Relaxed structures: GeSi4

One point defect at a time was put into GeSi4: Si vacancy (site 4 of 8); Ge vacancy (site 1 of 2); Ge vacancy (site 2 of 2). The perfect cell has 30 atoms. Its lattice was held, and the atoms relaxed.

GeSi4 (Cm), relaxed in PBEsol (GPAW):
{"group": "Cm", "cell": {"a": 6.722, "b": 3.879, "c": 15.992, "beta": 98.06}, "sites": [["Ge", "2a", 0.1498, 0, 0.4494], ["Ge", "2a", 0.4502, 0.5, 0.8506], ["Si", "2a", 0.0005, 0.5, 0.5016], ["Si", "2a", 0.05, 0.5, 0.6501], ["Si", "2a", 0.0991, 0, 0.2973], ["Si", "2a", 0.2, 0.5, 0.0999], ["Si", "2a", 0.2496, 0.5, 0.2488], ["Si", "2a", 0.3009, 0, 0.9028], ["Si", "2a", 0.3504, 0, 0.0512], ["Si", "2a", 0.3995, 0.5, 0.6985]]}

A neutral Si vacancy (site 4 of 8) in GeSi4 (Cm), 30-atom cell, relaxed in PBEsol (GPAW):
29
Lattice="5.8212 3.3609 0.0003 0.0012 6.7198 0.0001 0.0001 -2.2396 15.8336" pbc="T T T"
Si 3.886 2.246 0.805
Si 1.941 5.595 0.83
Si 5.815 5.606 0.805
Si 1.94 1.134 1.611
Si 3.889 4.477 1.628
Si 5.814 7.838 1.628
Si 1.94 1.143 4.008
Si 3.89 4.483 4.019
Si 5.812 7.844 4.018
Si 0.031 -0.007 4.819
Si 1.94 3.406 4.83
Si 3.85 6.713 4.819
Ge 0.269 -0.138 7.282
Ge 1.938 3.658 7.305
Ge 3.617 6.587 7.283
Si 3.893 2.249 7.884
Si 5.81 5.605 7.884
Si 1.942 5.578 9.982
Si 3.885 2.229 10.232
Si 5.819 5.589 10.232
Si 1.942 1.069 10.933
Si 0.036 4.485 10.945
Si 3.848 4.486 10.947
Ge 1.941 1.091 13.386
Ge 0.027 4.488 13.393
Ge 3.856 4.489 13.394
Si 1.942 3.343 14.275
Si 5.812 3.365 14.26
Si 3.893 6.725 14.26

A neutral Ge vacancy (site 1 of 2) in GeSi4 (Cm), 30-atom cell, relaxed in PBEsol (GPAW):
29
Lattice="5.8212 3.3609 0.0003 0.0012 6.7198 0.0001 0.0001 -2.2396 15.8336" pbc="T T T"
Si 0.001 2.012 0.553
Si 1.91 5.462 0.756
Si 3.914 8.822 0.756
Si 1.931 0.993 1.499
Si 0.001 4.278 1.506
Si 3.891 4.353 1.499
Si 1.941 1.106 3.893
Si 0.001 4.421 3.91
Si 3.881 4.466 3.894
Si 0 -0.012 4.679
Si 1.948 3.34 4.713
Si 3.875 6.7 4.713
Ge 0 0.118 7.141
Ge 1.941 3.431 7.157
Ge 3.881 6.791 7.157
Si 3.907 2.323 7.984
Si 1.916 5.683 7.984
Si 0.001 2.372 8.092
Si 3.92 2.435 10.352
Si 1.902 5.795 10.352
Si 0 2.515 10.536
Si 1.976 1.312 11.113
Si 3.846 4.673 11.114
Si 0.001 4.83 11.429
Ge 2.052 0.995 13.509
Ge 3.77 4.355 13.51
Si 0.001 -0.48 13.864
Si 4.269 6.661 14.25
Si 1.555 3.301 14.25

A neutral Ge vacancy (site 2 of 2) in GeSi4 (Cm), 30-atom cell, relaxed in PBEsol (GPAW):
29
Lattice="5.8212 3.3609 0.0003 0.0012 6.7198 0.0001 0.0001 -2.2396 15.8336" pbc="T T T"
Si 3.881 2.354 0.84
Si 0.002 2.312 0.856
Si 1.94 5.672 0.856
Si 1.965 1.204 1.622
Si 5.798 7.925 1.624
Si 3.882 4.611 1.727
Si 1.978 1.313 3.998
Si 5.784 8.033 3.999
Si 3.881 4.752 4.18
Si 0.036 0.19 4.76
Si 1.906 3.549 4.76
Si 3.881 7.067 5.072
Ge 0.111 -0.129 7.155
Ge 1.83 3.227 7.155
Si 3.885 1.754 7.509
Si 2.326 5.534 7.894
Si 5.436 5.54 7.896
Si 3.881 2.011 10.034
Si 1.972 5.459 10.236
Si 5.791 5.461 10.237
Si 1.95 0.991 10.975
Si 3.881 4.278 10.982
Si 5.813 7.712 10.976
Ge 1.94 1.114 13.422
Ge 3.881 4.43 13.44
Ge 0.002 4.474 13.422
Si 0.008 -0.012 14.308
Si 1.934 3.348 14.308
Si 3.882 6.718 14.275
